Magnetic moments of CsBeNiF6 (Imma)

The starting structure is that of CsCuVF6 (Imma), with V replaced by Ni, and Cu replaced by Be.

VASP relaxed the atoms and the lattice in PBE+U, with PBE PAW potentials (Be, F, Ni_pv, Cs_sv), a 520 eV cutoff, Gaussian smearing of 0.05 eV, U = 6.2 eV on Ni d and 5×5×5 k-points along the computed cell's own vectors. r2SCAN was run once at that geometry, with no U, from the same starting spins. The spins are collinear and spin–orbit coupling is left out, so no moment has an orbital part. An atom's moment is the part within a sphere round it, so the atoms' moments needn't add up to the cell's. In a test, such moments on V to Ni lay typically 0.2 to 0.4 μB from measured ordered moments. In a test, a search of spin orders like the one below ended with antiparallel spins for three in four known antiferromagnets, and with parallel ones for seven in eight ferromagnets.

Computing times, on virtual CPUs of a shared Intel Xeon server
Method | k-points | Work | Runs | Total CPU time
PBE+U (VASP) | 5×5×5 | 1 cell of 18 atoms, relaxed | 12 | 18 h
r2SCAN (VASP) | 5×5×5 | 1 cell of 18 atoms, fixed geometry | 1 | 3.4 h
A total includes any relaxation, mostly from another method's geometry, and further runs for band edges, spin states, other properties or references, whose cells and meshes can differ.

A machine-learned potential finds that the relaxed structure, once disturbed, distorts and gains about 35 meV per atom or more. The PBE+U formation energy is against the pure elements, each relaxed by the same method but with no U on Ni. It includes the fitted corrections of Wang et al. (2021) that the Materials Project uses: −0.462 eV for each F and −2.541 eV for each Ni. In a test on known compounds, such values lay typically 0.05 eV per atom from measured enthalpies, and over 0.18 in one case of ten. It doesn't show whether the crystal is stable against other compounds.

The crystal is orthorhombic (Imma). Its 18-atom cell in POSCAR format:
CsBeNiF6
1.0
-3.2887 3.6594 4.9593
3.2887 -3.6594 4.9593
3.2887 3.6594 -4.9593
Be F Ni Cs
2 12 2 2
Direct
0 0 0.5
0 0.5 0
0.3278 0.0778 0.25
0.958 0.708 0.25
0.307 0.6712 0.2251
0.9462 0.0819 0.2749
0.307 0.0819 0.6358
0.9462 0.6712 0.8642
0.6722 0.9222 0.75
0.042 0.292 0.75
0.693 0.3288 0.7749
0.0538 0.9181 0.7251
0.693 0.9181 0.3642
0.0538 0.3288 0.1358
0 0 0
0.5 0 0.5
0.3608 0.6108 0.75
0.6392 0.3892 0.25

Spin moments in μB, in the same order of atoms:
PBE+U: 0.00 0.00 0.00 0.00 −0.12 0.12 −0.12 0.12 0.00 0.00 −0.12 0.12 −0.12 0.12 2.30 −2.30 0.00 0.00
r2SCAN: 0.00 0.00 0.00 0.00 −0.14 0.14 −0.14 0.14 0.00 0.00 −0.14 0.14 −0.14 0.14 2.18 −2.18 0.00 0.00

Property | Method and value
Net spin moment of the 18-atom cell | PBE+U gives 0.00 μB, r2SCAN gives 0.00 μB
Formation energy | PBE+U gives −2.667 eV/atom
Volume | PBE+U gives 13.26 Å³ per atom

In PBE+U the state given has antiparallel spins that cancel, and a gap at the computed k-points. Its spins started with sizes of 3 μB on Ni. The crystal was first relaxed from a start with parallel spins, and one other pattern of signs was then tried at that geometry. That lay 19 meV per atom of Ni below the first state, so it was relaxed in its turn and is the one given. The first had parallel spins, with a net moment of 6.00 μB for this cell. An order that wasn't tried may lie lower. The same was done from low starting moments on Ni, which ended 7 meV per atom higher, with up to 1.1 μB on Ni. The relaxation kept the symmetry of the atoms and their starting spins. Any distortions of under 0.02 Å were then averaged out.